Computed properties of InGaAlN3 (Cc)

The starting structure is that of InGa2N3 (Cmc2_1), with half of the Ga replaced by Al in one ordered arrangement.

How was it computed?
Structure relaxed by PBEsol in the program VASP. Also run on that structure: the hybrid HSE06@PBE (GPAW). Relaxed separately: the machine-learned potential SevenNet-0+D3(BJ).

Computing times, on virtual CPUs of a shared server
Method | k-points | One run
PBEsol (VASP) | 6×6×5 | not given
r2SCAN+rVV10 (VASP) | 6×6×5 | not given
HSE06@PBE (GPAW) | 3×3×3 | 3.8 min on 4 CPUs
SevenNet-0+D3(BJ) | n/a | under 1 s on 1 CPU
One run is the wall time to compute the 12-atom cell from scratch, at fixed geometry with those k-points, plus any analysis of its bands, orbitals and charges, which differs between methods.

What does the calculation predict?
Band gap (eV): PBEsol gives 1.67, HSE06@PBE gives 2.87
Formation energy (eV/atom): PBEsol gives −0.716, SevenNet-0+D3(BJ) gives −0.718
Volume per atom (Å³): PBEsol gives 12.23, SevenNet-0+D3(BJ) gives 12.31
Bulk modulus (GPa): SevenNet-0+D3(BJ) gives 176
Harmonic-mean electron mass (m_e): PBEsol gives 0.184
Harmonic-mean hole mass (m_e): PBEsol gives 0.46

In PBEsol the gap is direct; the valence edge is mainly N p; the conduction edge is mainly N s and In s. Local-orbital vdW-DF2 in the program SIESTA disagrees on the volume per atom, giving 13.51 Å³.

What is known of its stability?
At 0 K, SevenNet-0+D3(BJ) finds no imaginary vibration in a supercell of 24 atoms.

Where are the atoms?
data_InGaAlN3
_symmetry_space_group_name_H-M 'Cc'
_symmetry_Int_Tables_number 9
_cell_length_a 9.831
_cell_length_b 5.66
_cell_length_c 5.274
_cell_angle_alpha 90
_cell_angle_beta 90.1
_cell_angle_gamma 90
loop_
_atom_site_label
_atom_site_fract_x
_atom_site_fract_y
_atom_site_fract_z
N1 0.1839 0.1566 0.8628
N2 0.3193 0.3545 0.3521
N3 0.4966 0.1962 0.9
Al1 0.3296 0.662 0.4924
Ga1 0.1715 0.165 0.4922
In1 0.4992 0.1764 0.4885